Relaxed structures: Cs3LuCl3Br3

Hydrostatic pressure was applied to Cs3LuCl3Br3. The atoms and the lattice relaxed at each pressure.

Cs3LuCl3Br3 (R3m), at 0.5 GPa, relaxed in PBEsol (VASP):
{"group": "R3m", "cell": {"a": 8.186, "c": 20.686}, "sites": [["Br", "9b", 0.1763, 0.3525, 0.5999], ["Cl", "9b", 0.0483, 0.5241, 0.7478], ["Cs", "3a", 0, 0, 0.226], ["Cs", "3a", 0, 0, 0.4926], ["Cs", "3a", 0, 0, 0.7306], ["Lu", "3a", 0, 0, 0.0078]]}

Cs3LuCl3Br3 (R3m), at 1 GPa, relaxed in PBEsol (VASP):
{"group": "R3m", "cell": {"a": 8.374, "c": 19.011}, "sites": [["Br", "9b", 0.1804, 0.3608, 0.5905], ["Cl", "9b", 0.0553, 0.5276, 0.7501], ["Cs", "3a", 0, 0, 0.2346], ["Cs", "3a", 0, 0, 0.4857], ["Cs", "3a", 0, 0, 0.7535], ["Lu", "3a", 0, 0, 0.0044]]}

Cs3LuCl3Br3 (R3m), at 1.5 GPa, relaxed in PBEsol (VASP):
{"group": "R3m", "cell": {"a": 8.327, "c": 18.747}, "sites": [["Br", "9b", 0.1795, 0.359, 0.5899], ["Cl", "9b", 0.0557, 0.5279, 0.7509], ["Cs", "3a", 0, 0, 0.237], ["Cs", "3a", 0, 0, 0.4841], ["Cs", "3a", 0, 0, 0.7526], ["Lu", "3a", 0, 0, 0.0039]]}
